Relaxed structures: In5Ga3As8

One point defect at a time was put into In5Ga3As8: Ga-on-In antisite (site 2 of 5); In vacancy (site 4 of 5); In interstitial. The perfect cell has 32 atoms. Its lattice was held, and the atoms relaxed.

In5Ga3As8 (Pm), relaxed in r2SCAN:
{"group": "Pm", "cell": {"a": 7.292, "b": 4.196, "c": 13.928, "beta": 99.89}, "sites": [["As", "1a", 0.2316, 0, 0.24], ["As", "1a", 0.5135, 0, 0.9991], ["As", "1a", 0.7573, 0, 0.7635], ["As", "1a", 0.9838, 0, 0.4933], ["As", "1b", 0.25, 0.5, 0.7483], ["As", "1b", 0.5151, 0.5, 0.496], ["As", "1b", 0.7655, 0.5, 0.2559], ["As", "1b", 0.9862, 0.5, 0.0044], ["Ga", "1a", 0.815, 0, 0.9431], ["Ga", "1b", 0.0556, 0.5, 0.1854], ["Ga", "1b", 0.8141, 0.5, 0.4349], ["In", "1a", 0.0572, 0, 0.6847], ["In", "1a", 0.3095, 0, 0.4328], ["In", "1a", 0.5659, 0, 0.1898], ["In", "1b", 0.3095, 0.5, 0.9395], ["In", "1b", 0.5703, 0.5, 0.6896]]}

In5Ga3As8 (Pm), relaxed in PBEsol:
{"group": "Pm", "cell": {"a": 7.275, "b": 4.183, "c": 13.898, "beta": 99.91}, "sites": [["As", "1a", 0.2502, 0, 0.7484], ["As", "1a", 0.5149, 0, 0.496], ["As", "1a", 0.7654, 0, 0.2558], ["As", "1a", 0.9865, 0, 0.0044], ["As", "1b", 0.2318, 0.5, 0.2402], ["As", "1b", 0.5135, 0.5, 0.9991], ["As", "1b", 0.7573, 0.5, 0.7633], ["As", "1b", 0.984, 0.5, 0.4933], ["Ga", "1a", 0.0559, 0, 0.1855], ["Ga", "1a", 0.8141, 0, 0.435], ["Ga", "1b", 0.8154, 0.5, 0.9431], ["In", "1a", 0.3091, 0, 0.9396], ["In", "1a", 0.5701, 0, 0.6892], ["In", "1b", 0.0568, 0.5, 0.6845], ["In", "1b", 0.3093, 0.5, 0.4328], ["In", "1b", 0.5655, 0.5, 0.1898]]}

In5Ga3As8 (Pm), relaxed in r2SCAN+rVV10:
{"group": "Pm", "cell": {"a": 7.263, "b": 4.178, "c": 13.872, "beta": 99.89}, "sites": [["As", "1a", 0.2503, 0, 0.7482], ["As", "1a", 0.5153, 0, 0.4958], ["As", "1a", 0.7655, 0, 0.2559], ["As", "1a", 0.9862, 0, 0.0044], ["As", "1b", 0.2312, 0.5, 0.2399], ["As", "1b", 0.5136, 0.5, 0.9991], ["As", "1b", 0.7574, 0.5, 0.7637], ["As", "1b", 0.9836, 0.5, 0.4933], ["Ga", "1a", 0.0556, 0, 0.1853], ["Ga", "1a", 0.8143, 0, 0.4348], ["Ga", "1b", 0.8152, 0.5, 0.9432], ["In", "1a", 0.3093, 0, 0.9395], ["In", "1a", 0.5706, 0, 0.6894], ["In", "1b", 0.057, 0.5, 0.6847], ["In", "1b", 0.3093, 0.5, 0.4328], ["In", "1b", 0.5655, 0.5, 0.1899]]}

A neutral Ga-on-In antisite (site 2 of 5) in In5Ga3As8 (Pm), 32-atom cell, relaxed in r2SCAN:
32
Lattice="0 -8.3923 0 7.2925 -4.1962 0.0104 -2.4112 4.1962 13.7181" pbc="T T T"
As 3.546 -6.295 0.019
As 3.546 -2.098 0.019
Ga 1.224 -6.309 0.822
In 4.89 -4.196 0.838
Ga 1.224 -2.083 0.822
In 4.875 -8.392 0.868
As 1.249 -6.38 3.309
As 1.249 -2.013 3.309
As 4.754 -8.392 3.508
As 4.859 -4.196 3.461
Ga 2.385 -8.392 4.242
In 6.109 -10.485 4.33
In 6.109 -6.3 4.33
In 2.383 -4.196 4.272
As 2.32 0 6.768
As -1.107 -6.29 6.947
As 2.319 -4.196 6.928
As -1.107 -2.102 6.947
Ga 0.008 0 7.712
In 3.657 -6.315 7.757
Ga -0.01 -4.196 7.756
In 3.657 -2.077 7.757
As -0.084 -4.196 10.213
As -0.07 0 10.186
As 3.772 -6.301 10.419
As 3.772 -2.092 10.419
In 1.215 -6.295 11.118
In 1.215 -2.098 11.118
Ga 4.923 -8.392 11.19
Ga 4.93 -4.196 11.184
As -2.297 -4.196 13.667
As -2.298 0 13.697

A neutral Ga-on-In antisite (site 2 of 5) in In5Ga3As8 (Pm), 32-atom cell, relaxed in PBEsol:
32
Lattice="0 -8.3661 0 7.2746 -4.183 0.0089 -2.4081 4.183 13.6881" pbc="T T T"
As 3.537 -6.275 0.018
As 3.537 -2.091 0.018
Ga 1.216 -6.288 0.821
In 4.88 -4.183 0.835
Ga 1.216 -2.078 0.821
In 4.866 -8.366 0.864
As 1.245 -6.36 3.302
As 1.245 -2.006 3.302
As 4.744 -8.366 3.496
As 4.844 -4.183 3.451
Ga 2.381 -8.366 4.237
In 6.096 -10.451 4.32
In 6.096 -6.281 4.32
In 2.375 -4.183 4.264
As 2.314 0 6.754
As -1.107 -6.271 6.932
As 2.314 -4.183 6.911
As -1.107 -2.095 6.932
In 3.647 -6.296 7.739
Ga -0.01 -4.183 7.737
In 3.647 -2.07 7.739
Ga 0.009 0 7.695
As -0.086 -4.183 10.191
As -0.072 0 10.164
As 3.759 -6.28 10.392
As 3.759 -2.086 10.392
In 1.212 -6.275 11.093
In 1.212 -2.091 11.093
Ga 4.907 -8.366 11.163
Ga 4.914 -4.183 11.158
As -2.296 -4.183 13.637
As -2.297 0 13.666

A neutral Ga-on-In antisite (site 2 of 5) in In5Ga3As8 (Pm), 32-atom cell, relaxed in r2SCAN+rVV10:
32
Lattice="0 -8.3561 0 7.2629 -4.1781 0.0104 -2.4013 4.1781 13.6622" pbc="T T T"
As 3.531 -6.268 0.019
As 3.531 -2.089 0.019
Ga 1.218 -6.281 0.818
In 4.873 -4.178 0.834
Ga 1.218 -2.075 0.818
In 4.858 -8.356 0.865
As 1.244 -6.352 3.293
As 1.244 -2.004 3.293
As 4.839 -4.178 3.447
As 4.731 -8.356 3.495
Ga 2.372 -8.356 4.226
In 6.085 -10.438 4.313
In 6.085 -6.274 4.313
In 2.372 -4.178 4.256
As 2.308 0 6.739
As -1.102 -6.264 6.919
As 2.309 -4.178 6.901
As -1.102 -2.093 6.919
In 3.642 -6.289 7.726
Ga -0.011 -4.178 7.723
In 3.642 -2.067 7.726
Ga 0.008 0 7.68
As -0.069 0 10.144
As -0.084 -4.178 10.17
As 3.758 -6.273 10.377
As 3.758 -2.083 10.377
Ga 4.904 -8.356 11.144
In 1.212 -6.267 11.072
Ga 4.911 -4.178 11.139
In 1.212 -2.089 11.072
As -2.285 -4.178 13.61
As -2.287 0 13.641

A neutral In vacancy (site 4 of 5) in In5Ga3As8 (Pm), 32-atom cell, relaxed in r2SCAN:
31
Lattice="0 -8.3923 0 7.2925 -4.1962 0.0104 -2.4112 4.1962 13.7181" pbc="T T T"
As 3.544 -6.294 0.007
In 4.897 -8.388 0.85
Ga 1.211 -6.294 0.779
In 4.897 -4.2 0.85
Ga 1.227 -2.098 0.761
As 1.178 -6.294 3.248
As 1.166 -2.098 3.255
As 4.823 -8.385 3.48
As 4.823 -4.204 3.48
In 2.345 -8.389 4.349
In 2.345 -4.199 4.349
In 6.095 -10.49 4.354
In 6.079 -6.294 4.435
As 2.328 -8.238 6.98
As -1.162 -6.294 6.974
As 2.328 -4.35 6.98
As -1.141 -2.098 7.057
Ga -0.013 -4.209 7.765
In 3.572 -2.098 7.762
Ga -0.013 0.012 7.765
As 3.882 -6.294 10.159
As -0.05 -4.226 10.224
As -0.05 0.03 10.224
As 3.798 -2.098 10.417
In 1.378 -6.294 11.034
Ga 4.926 -8.349 11.132
Ga 4.926 -4.24 11.132
In 1.239 -2.098 11.094
As -2.305 -4.19 13.635
As -2.305 -0.006 13.635
As 1.165 2.098 13.692

A neutral In vacancy (site 4 of 5) in In5Ga3As8 (Pm), 32-atom cell, relaxed in PBEsol:
31
Lattice="0 -8.3661 0 7.2746 -4.183 0.0089 -2.4081 4.183 13.6881" pbc="T T T"
In 4.888 -8.363 0.848
Ga 1.206 -6.275 0.781
In 4.888 -4.186 0.848
Ga 1.219 -2.092 0.77
As 1.182 -6.275 3.25
As 1.161 -2.092 3.277
As 4.811 -8.355 3.474
As 4.811 -4.194 3.474
In 6.08 -10.458 4.357
In 2.341 -8.361 4.378
In 2.341 -4.188 4.378
In 6.059 -6.275 4.465
As 2.366 -8.142 7.004
As -1.153 -6.275 6.972
As 2.366 -4.407 7.004
As 6.009 -6.275 7.1
Ga -0.004 -4.162 7.713
In 3.548 -2.092 7.719
Ga -0.004 -0.021 7.713
As 3.874 -6.275 10.039
As -0.051 -4.217 10.184
As -0.051 0.034 10.184
As 3.791 -2.092 10.376
In 1.389 -6.275 10.997
Ga 4.903 -8.31 11.088
Ga 4.903 -4.239 11.088
In 1.235 -2.092 11.057
As -2.302 -4.176 13.595
As -2.302 -0.007 13.595
As 1.131 -2.092 13.688
As 1.161 2.092 13.652

A neutral In vacancy (site 4 of 5) in In5Ga3As8 (Pm), 32-atom cell, relaxed in r2SCAN+rVV10:
31
Lattice="0 -8.3561 0 7.2629 -4.1781 0.0104 -2.4013 4.1781 13.6622" pbc="T T T"
As 3.531 -6.267 0.005
In 4.881 -8.353 0.847
Ga 1.207 -6.267 0.776
In 4.881 -4.181 0.847
Ga 1.22 -2.089 0.76
As 1.173 -6.267 3.235
As 1.154 -2.089 3.253
As 4.8 -8.347 3.466
As 4.8 -4.187 3.466
In 6.069 -10.445 4.342
In 2.333 -8.352 4.348
In 2.333 -4.182 4.348
In 6.046 -6.267 4.44
As 2.338 -8.169 6.971
As -1.153 -6.267 6.951
As 2.338 -4.365 6.971
As -1.206 -2.089 7.059
Ga -0.012 -4.175 7.719
In 3.553 -2.089 7.72
Ga -0.012 -0.003 7.719
As 3.877 -6.267 10.077
As -0.045 -4.21 10.175
As -0.045 0.032 10.175
As 3.789 -2.089 10.37
In 1.387 -6.267 10.98
In 1.239 -2.089 11.044
Ga 4.909 -8.31 11.078
Ga 4.909 -4.224 11.078
As -2.293 -4.171 13.574
As -2.293 -0.007 13.574
As 1.161 2.089 13.63

A neutral In interstitial in In5Ga3As8 (Pm), 32-atom cell, relaxed in r2SCAN:
33
Lattice="0 -8.3923 0 7.2925 -4.1962 0.0104 -2.4112 4.1962 13.7181" pbc="T T T"
As 3.534 -6.288 0.006
As 3.534 -2.104 0.006
In 4.908 -8.392 0.665
Ga 1.204 -6.302 0.733
Ga 1.204 -2.091 0.733
In 4.897 -4.196 0.768
As 1.235 -6.278 3.205
As 1.235 -2.114 3.205
As 4.894 -8.392 3.291
As 4.834 -4.196 3.399
In 2.346 -8.392 4.216
In 6.166 -10.562 4.271
In 6.166 -6.222 4.271
In 2.385 -4.196 4.267
In 4.847 -8.392 6.077
As 2.296 -4.196 6.904
As -1.067 -1.981 6.994
As 2.232 0 6.993
As -1.067 1.981 6.994
Ga 0.007 -4.196 7.781
In 3.623 -6.214 7.9
In 3.623 -2.178 7.9
Ga -0.013 0 7.929
As -0.095 -4.196 10.222
As -0.095 0 10.321
As 3.77 -6.289 10.504
As 3.77 -2.104 10.504
In 1.205 -6.282 11.126
In 1.205 -2.11 11.126
Ga 4.917 -8.392 11.187
Ga 4.91 -4.196 11.22
As -2.292 -4.196 13.653
As -2.269 0 13.658

A neutral In interstitial in In5Ga3As8 (Pm), 32-atom cell, relaxed in PBEsol:
33
Lattice="0 -8.3661 0 7.2746 -4.183 0.0089 -2.4081 4.183 13.6881" pbc="T T T"
As 3.526 -6.267 0.006
As 3.526 -2.099 0.006
In 4.897 -8.366 0.655
Ga 1.198 -6.284 0.734
Ga 1.198 -2.082 0.734
In 4.887 -4.183 0.767
As 1.233 -6.256 3.199
As 1.233 -2.11 3.199
As 4.879 -8.366 3.276
As 4.822 -4.183 3.39
In 2.339 -8.366 4.211
In 6.15 -10.525 4.262
In 6.15 -6.207 4.262
In 2.381 -4.183 4.262
In 4.831 -8.366 6.052
As 2.292 -4.183 6.888
As -1.063 -1.975 6.977
As 2.223 0 6.974
As -1.063 1.975 6.977
Ga 0.002 -4.183 7.757
In 3.618 -6.199 7.874
In 3.618 -2.167 7.874
Ga -0.014 0 7.927
As -0.099 -4.183 10.197
As -0.096 0 10.314
As 3.757 -6.271 10.476
As 3.757 -2.095 10.476
In 1.203 -6.257 11.101
In 1.203 -2.109 11.101
Ga 4.9 -8.366 11.161
Ga 4.888 -4.183 11.193
As -2.292 -4.183 13.623
As -2.266 0 13.63

A neutral In interstitial in In5Ga3As8 (Pm), 32-atom cell, relaxed in r2SCAN+rVV10:
33
Lattice="0 -8.3561 0 7.2629 -4.1781 0.0104 -2.4013 4.1781 13.6622" pbc="T T T"
As 3.52 -6.26 0.006
As 3.52 -2.096 0.006
In 4.891 -8.356 0.654
Ga 1.199 -6.276 0.732
Ga 1.199 -2.08 0.732
In 4.881 -4.178 0.764
As 1.23 -6.252 3.191
As 1.23 -2.104 3.191
As 4.872 -8.356 3.269
As 4.813 -4.178 3.385
In 2.336 -8.356 4.208
In 6.14 -10.515 4.254
In 6.14 -6.197 4.254
In 2.374 -4.178 4.25
In 4.827 -8.356 6.05
As 2.287 -4.178 6.874
As -1.06 -1.967 6.965
As 2.218 0 6.972
As -1.06 1.967 6.965
Ga 0.003 -4.178 7.741
In 3.612 -6.187 7.866
In 3.612 -2.169 7.866
Ga -0.016 0 7.909
As -0.096 -4.178 10.173
As -0.096 0 10.288
As 3.756 -6.261 10.462
As 3.756 -2.095 10.462
Ga 4.897 -8.356 11.139
In 1.202 -6.251 11.079
In 1.202 -2.105 11.079
Ga 4.887 -4.178 11.176
As -2.28 -4.178 13.595
As -2.255 0 13.605
